Orthorhombic NaNiSiO4 from first principles

The starting structure is that of NaAlSiO4 (P213), with Al replaced by Ni.

Method
VASP relaxed the atoms and the lattice in PBE+U, with PBE PAW potentials (O, Na_pv, Si, Ni_pv), a 520 eV cutoff, Gaussian smearing of 0.05 eV, U = 6.2 eV on Ni d and 3×3×3 k-points along the computed cell's own vectors. r2SCAN was run once at that geometry, with no U, from the same starting spins. The spins are collinear and spin–orbit coupling is left out, so no moment has an orbital part. An atom's moment is the part within a sphere round it, so the atoms' moments needn't add up to the cell's. In a test, such moments on V to Ni lay typically 0.2 to 0.4 μB from measured ordered moments. In a test, a search of spin orders like the one below ended with antiparallel spins for three in four known antiferromagnets, and with parallel ones for seven in eight ferromagnets.

Computing times, on virtual CPUs of a shared Intel Xeon server
Method | k-points | Work | Runs | Total CPU time
PBE+U (VASP) | 3×3×3 | 1 cell of 28 atoms, relaxed | 54 | 27 h
r2SCAN (VASP) | 3×3×3 | 1 cell of 28 atoms, fixed geometry | 1 | 58 min
A total includes any relaxation, mostly from another method's geometry, and further runs for band edges, spin states, other properties or references, whose cells and meshes can differ.

A machine-learned potential finds that the relaxed structure, once disturbed, distorts and gains about 20 meV per atom or more. The PBE+U formation energy is against the pure elements, each relaxed by the same method but with no U on Ni. It includes the fitted corrections of Wang et al. (2021) that the Materials Project uses: −0.687 eV for each O and −2.541 eV for each Ni. In a test on known compounds, such values lay typically 0.05 eV per atom from measured enthalpies, and over 0.18 in one case of ten. It doesn't show whether the crystal is stable against other compounds.

Structure
The crystal is orthorhombic (P212121). Its 28-atom cell in POSCAR format:
NaNiSiO4
1.0
7.226 0 0
0 7.3398 0
0 0 7.5187
O Na Si Ni
16 4 4 4
Direct
0.826 0.4079 0.5254
0.326 0.0921 0.4746
0.174 0.9079 0.9746
0.1909 0.4581 0.4419
0.9738 0.1755 0.8231
0.4738 0.3245 0.1769
0.3091 0.5419 0.9419
0.5262 0.8245 0.3231
0.8091 0.9581 0.0581
0.6909 0.0419 0.5581
0.0262 0.6755 0.6769
0.674 0.5921 0.0254
0.0605 0.1923 0.1707
0.4395 0.8077 0.6707
0.5605 0.3077 0.8293
0.9395 0.6923 0.3293
0.2549 0.286 0.7142
0.2451 0.714 0.2142
0.7549 0.214 0.2858
0.7451 0.786 0.7858
0.9931 0.555 0.4946
0.5069 0.445 0.9946
0.4931 0.945 0.5054
0.0069 0.055 0.0054
0.737 0.7592 0.2001
0.763 0.2408 0.7001
0.237 0.7408 0.7999
0.263 0.2592 0.2999

Spin moments in μB, in the same order of atoms:
PBE+U: 0.14 −0.14 −0.14 −0.11 0.16 −0.16 −0.11 0.16 0.11 0.11 −0.16 0.14 −0.17 −0.17 0.17 0.17 0.00 0.00 0.00 0.00 0.00 0.00 0.00 0.00 2.15 2.15 −2.15 −2.15
r2SCAN: 0.16 −0.16 −0.16 −0.14 0.19 −0.19 −0.14 0.19 0.14 0.14 −0.19 0.16 −0.20 −0.20 0.20 0.20 0.00 0.00 0.00 0.00 0.00 0.00 0.00 0.00 2.01 2.01 −2.01 −2.01

Results
Property | Method and value
Net spin moment of the 28-atom cell | PBE+U gives 0.00 μB, r2SCAN gives 0.00 μB
Formation energy | PBE+U gives −2.131 eV/atom
Volume | PBE+U gives 14.24 Å³ per atom

In PBE+U the state given has antiparallel spins that cancel, and a gap at the computed k-points. Its spins started with sizes of 1 μB on Ni. The crystal was first relaxed from a start with parallel spins, and two other patterns of signs were then tried at that geometry. The lower lay 9 meV per atom of Ni below the first state, so it was relaxed in its turn and is the one given. The first had parallel spins, with a net moment of 12.00 μB for this cell. So small a difference leaves the true order open. The relaxation kept the symmetry of the atoms and their starting spins. Any distortions of under 0.02 Å were then averaged out. The crystal started in the space group P213 and ended in P212121. That change may belong to this one state at 0 K, and need not be seen in a sample.